Relaxed structures: Na4HgP2

A uniaxial stress strained Na4HgP2 along [0001]. Positive strain is tensile. The atoms and the rest of the lattice relaxed, so that the only stress is the imposed one.

Na4HgP2 (R-3m), relaxed in PBEsol (VASP):
{"group": "R-3m", "cell": {"a": 4.97, "c": 25.392}, "sites": [["Hg", "3a", 0, 0, 0], ["Na", "6c", 0, 0, 0.2072], ["Na", "6c", 0, 0, 0.4023], ["P", "6c", 0, 0, 0.0939]]}

Na4HgP2 (R-3m), relaxed in r2SCAN (VASP):
{"group": "R-3m", "cell": {"a": 4.96, "c": 25.545}, "sites": [["Hg", "3a", 0, 0, 0], ["Na", "6c", 0, 0, 0.2062], ["Na", "6c", 0, 0, 0.4016], ["P", "6c", 0, 0, 0.0935]]}

Na4HgP2 (R-3m), -1.5% uniaxial strain along [0001], relaxed in PBEsol (VASP):
{"group": "R-3m", "cell": {"a": 4.985, "c": 25.011}, "sites": [["Hg", "3a", 0, 0, 0], ["Na", "6c", 0, 0, 0.2081], ["Na", "6c", 0, 0, 0.4032], ["P", "6c", 0, 0, 0.0949]]}

Na4HgP2 (R-3m), -1.5% uniaxial strain along [0001], relaxed in r2SCAN (VASP):
{"group": "R-3m", "cell": {"a": 4.979, "c": 25.133}, "sites": [["Hg", "3a", 0, 0, 0], ["Na", "6c", 0, 0, 0.2069], ["Na", "6c", 0, 0, 0.4029], ["P", "6c", 0, 0, 0.0946]]}

Na4HgP2 (R-3m), -0.75% uniaxial strain along [0001], relaxed in PBEsol (VASP):
{"group": "R-3m", "cell": {"a": 4.977, "c": 25.202}, "sites": [["Hg", "3a", 0, 0, 0], ["Na", "6c", 0, 0, 0.2076], ["Na", "6c", 0, 0, 0.4027], ["P", "6c", 0, 0, 0.0944]]}

Na4HgP2 (R-3m), -0.75% uniaxial strain along [0001], relaxed in r2SCAN (VASP):
{"group": "R-3m", "cell": {"a": 4.972, "c": 25.324}, "sites": [["Hg", "3a", 0, 0, 0], ["Na", "6c", 0, 0, 0.2063], ["Na", "6c", 0, 0, 0.4031], ["P", "6c", 0, 0, 0.0942]]}

Na4HgP2 (R-3m), +0.75% uniaxial strain along [0001], relaxed in PBEsol (VASP):
{"group": "R-3m", "cell": {"a": 4.964, "c": 25.582}, "sites": [["Hg", "3a", 0, 0, 0], ["Na", "6c", 0, 0, 0.2069], ["Na", "6c", 0, 0, 0.402], ["P", "6c", 0, 0, 0.0934]]}

Na4HgP2 (R-3m), +0.75% uniaxial strain along [0001], relaxed in r2SCAN (VASP):
{"group": "R-3m", "cell": {"a": 4.957, "c": 25.707}, "sites": [["Hg", "3a", 0, 0, 0], ["Na", "6c", 0, 0, 0.2059], ["Na", "6c", 0, 0, 0.402], ["P", "6c", 0, 0, 0.0932]]}

Na4HgP2 (R-3m), +1.5% uniaxial strain along [0001], relaxed in PBEsol (VASP):
{"group": "R-3m", "cell": {"a": 4.957, "c": 25.773}, "sites": [["Hg", "3a", 0, 0, 0], ["Na", "6c", 0, 0, 0.2067], ["Na", "6c", 0, 0, 0.4016], ["P", "6c", 0, 0, 0.0929]]}

Na4HgP2 (R-3m), +1.5% uniaxial strain along [0001], relaxed in r2SCAN (VASP):
{"group": "R-3m", "cell": {"a": 4.953, "c": 25.898}, "sites": [["Hg", "3a", 0, 0, 0], ["Na", "6c", 0, 0, 0.2057], ["Na", "6c", 0, 0, 0.4023], ["P", "6c", 0, 0, 0.0928]]}

Na4HgP2 (R-3m), +1.5% uniaxial strain along [0001], other dimensions held, relaxed in PBEsol (VASP):
{"group": "R-3m", "cell": {"a": 4.97, "c": 25.773}, "sites": [["Hg", "3a", 0, 0, 0], ["Na", "6c", 0, 0, 0.2068], ["Na", "6c", 0, 0, 0.4018], ["P", "6c", 0, 0, 0.0929]]}

Na4HgP2 (R-3m), +1.5% uniaxial strain along [0001], other dimensions held, relaxed in r2SCAN (VASP):
{"group": "R-3m", "cell": {"a": 4.969, "c": 25.898}, "sites": [["Hg", "3a", 0, 0, 0], ["Na", "6c", 0, 0, 0.2057], ["Na", "6c", 0, 0, 0.4024], ["P", "6c", 0, 0, 0.0928]]}
